Relaxed structures: Na3Sr3P2Sb

In Na3Sr3P2Sb, a fraction x of the P atoms was replaced by As. Every composition used one cell of 9 atoms with 2 of these sites, and the atoms and the lattice relaxed.

Na3Sr3P2Sb (P-62m), relaxed in HSE06 (VASP):
{"group": "P-62m", "cell": {"a": 7.838, "c": 4.613}, "sites": [["Na", "3f", 0, 0.7458, 0], ["P", "2c", "1/3", "2/3", 0], ["Sb", "1b", 0, 0, 0.5], ["Sr", "3g", 0, 0.4313, 0.5]]}

Na3Sr3P2Sb (P-62m), relaxed in PBEsol (GPAW):
{"group": "P-62m", "cell": {"a": 7.772, "c": 4.586}, "sites": [["Na", "3f", 0, 0.7456, 0], ["P", "2c", "1/3", "2/3", 0], ["Sb", "1b", 0, 0, 0.5], ["Sr", "3g", 0, 0.4314, 0.5]]}

Na3Sr3AsPSb (P-6), relaxed in PBEsol (GPAW):
{"group": "P-6", "cell": {"a": 7.831, "c": 4.621}, "sites": [["As", "1e", "2/3", "1/3", 0], ["Na", "3j", 0.0046, 0.75, 0], ["P", "1c", "1/3", "2/3", 0], ["Sb", "1b", 0, 0, 0.5], ["Sr", "3k", 0.0033, 0.4314, 0.5]]}

Na3Sr3AsPSb (P-6), relaxed in r2SCAN (VASP):
{"group": "P-6", "cell": {"a": 7.892, "c": 4.656}, "sites": [["As", "1e", "2/3", "1/3", 0], ["Na", "3j", 0.0044, 0.7497, 0], ["P", "1c", "1/3", "2/3", 0], ["Sb", "1b", 0, 0, 0.5], ["Sr", "3k", 0.0031, 0.4316, 0.5]]}

Na3Sr3As2Sb (P-62m), relaxed in PBEsol (GPAW):
{"group": "P-62m", "cell": {"a": 7.89, "c": 4.656}, "sites": [["As", "2c", "1/3", "2/3", 0], ["Na", "3f", 0, 0.7498, 0], ["Sb", "1b", 0, 0, 0.5], ["Sr", "3g", 0, 0.428, 0.5]]}

Na3Sr3As2Sb (P-62m), relaxed in r2SCAN (VASP):
{"group": "P-62m", "cell": {"a": 7.949, "c": 4.687}, "sites": [["As", "2c", "1/3", "2/3", 0], ["Na", "3f", 0, 0.7497, 0], ["Sb", "1b", 0, 0, 0.5], ["Sr", "3g", 0, 0.4283, 0.5]]}
